Relaxed structures: Cr2Al

Films of Cr2Al with (100) faces were cut to different thicknesses. Each has the bulk's composition, and bare surfaces. The in-plane lattice was held at the bulk's, and all atoms relaxed.

The (100) surface of Cr2Al (I4/mmm), 4.4 Å film, relaxed in PBEsol (GPAW) (doubtful):
9
Lattice="8.5812 0 0 0 2.9262 0 0 0 15.9211" pbc="T T F"
Al 4.291 1.463 6.157
Cr 1.793 1.463 6.707
Cr 6.788 1.463 6.707
Al 0 0 7.961
Cr 2.892 0 7.961
Cr 5.689 0 7.961
Cr 1.793 1.463 9.214
Cr 6.788 1.463 9.214
Al 4.291 1.463 9.764

The (100) surface of Cr2Al (I4/mmm), 5.8 Å film, relaxed in PBEsol (GPAW) (doubtful):
12
Lattice="8.5812 0 0 0 2.9262 0 0 0 17.3817" pbc="T T F"
Al 4.291 1.463 6.299
Cr 1.775 1.463 6.677
Cr 6.806 1.463 6.677
Al 0 0 7.848
Cr 2.802 0 7.883
Cr 5.779 0 7.883
Cr 1.488 1.463 9.498
Al 4.291 1.463 9.534
Cr 7.093 1.463 9.498
Cr 2.516 0 10.705
Cr 6.065 0 10.705
Al 0 0 11.083

The (100) surface of Cr2Al (I4/mmm), 7.3 Å film, relaxed in PBEsol (GPAW) (doubtful):
15
Lattice="8.5812 0 0 0 2.9262 0 0 0 18.8423" pbc="T T F"
Al 4.291 1.463 6.334
Cr 1.724 1.463 6.634
Cr 6.857 1.463 6.634
Cr 2.744 0 7.889
Cr 5.837 0 7.889
Al 0 0 7.96
Cr 1.564 1.463 9.421
Al 4.291 1.463 9.421
Cr 7.017 1.463 9.421
Al 0 0 10.883
Cr 2.744 0 10.954
Cr 5.837 0 10.954
Cr 1.724 1.463 12.209
Cr 6.857 1.463 12.209
Al 4.291 1.463 12.509
